Relaxed structures: Pb5Sb

Films of Pb5Sb with (10-10) faces were cut to different thicknesses. Each has the bulk's composition, and bare surfaces. The in-plane lattice was held at the bulk's, and all atoms relaxed.

The (10-10) surface of Pb5Sb (R32), 3.4 Å film, relaxed in PBEsol (VASP):
12
Lattice="17.0973 0 0 0 5.972 0 0 0 14.7513" pbc="T T F"
Pb 14.276 1.109 6.518
Pb 11.362 2.818 6.539
Pb 8.469 1.147 6.624
Pb 2.881 1.174 6.714
Pb 0.056 2.926 6.767
Sb 5.677 2.768 7.325
Sb 11.421 5.754 7.426
Pb 14.217 4.16 8.037
Pb 17.041 5.912 7.985
Pb 8.628 4.133 8.127
Pb 2.822 4.095 8.234
Pb 5.735 5.804 8.212

The (10-10) surface of Pb5Sb (R32), 5.2 Å film, relaxed in PBEsol (VASP):
18
Lattice="17.0973 0 0 0 5.972 0 0 0 16.4739" pbc="T T F"
Pb 14.232 1.126 6.629
Pb 8.585 1.22 6.636
Pb 0.019 3.243 6.607
Pb 2.95 5.179 6.635
Pb 11.286 3.831 6.652
Sb 5.753 3.228 6.873
Pb 5.706 0.275 8.239
Pb 17.09 0.275 8.235
Sb 11.398 1.062 8.237
Pb 2.85 2.318 8.237
Pb 14.264 4.096 8.181
Pb 8.532 4.096 8.293
Sb 17.044 3.228 9.601
Pb 8.565 1.126 9.845
Pb 14.212 1.22 9.838
Pb 11.511 3.831 9.822
Pb 2.749 5.179 9.839
Pb 5.68 3.243 9.867

The (10-10) surface of Pb5Sb (R32), 6.9 Å film, relaxed in PBEsol (VASP):
24
Lattice="17.0973 0 0 0 5.972 0 0 0 18.1964" pbc="T T F"
Pb 8.661 0.935 6.816
Pb 2.849 1.01 6.815
Pb 14.182 1.027 6.818
Pb 11.419 3.052 6.818
Pb 17.085 3.084 6.934
Sb 5.682 2.821 7.1
Pb 5.708 5.826 8.041
Sb 11.412 0.108 8.174
Pb 17.094 0.097 8.193
Pb 8.563 3.929 8.157
Pb 2.852 3.964 8.189
Pb 14.222 4.007 8.185
Pb 2.835 0.943 10.039
Pb 8.546 0.978 10.007
Pb 14.274 1.021 10.012
Pb 11.402 3.083 10.003
Sb 17.084 3.094 10.023
Pb 5.69 2.84 10.155
Sb 5.717 5.807 11.096
Pb 11.411 0.098 11.262
Pb 17.076 0.066 11.379
Pb 2.738 3.921 11.381
Pb 8.549 3.996 11.381
Pb 14.314 4.013 11.378
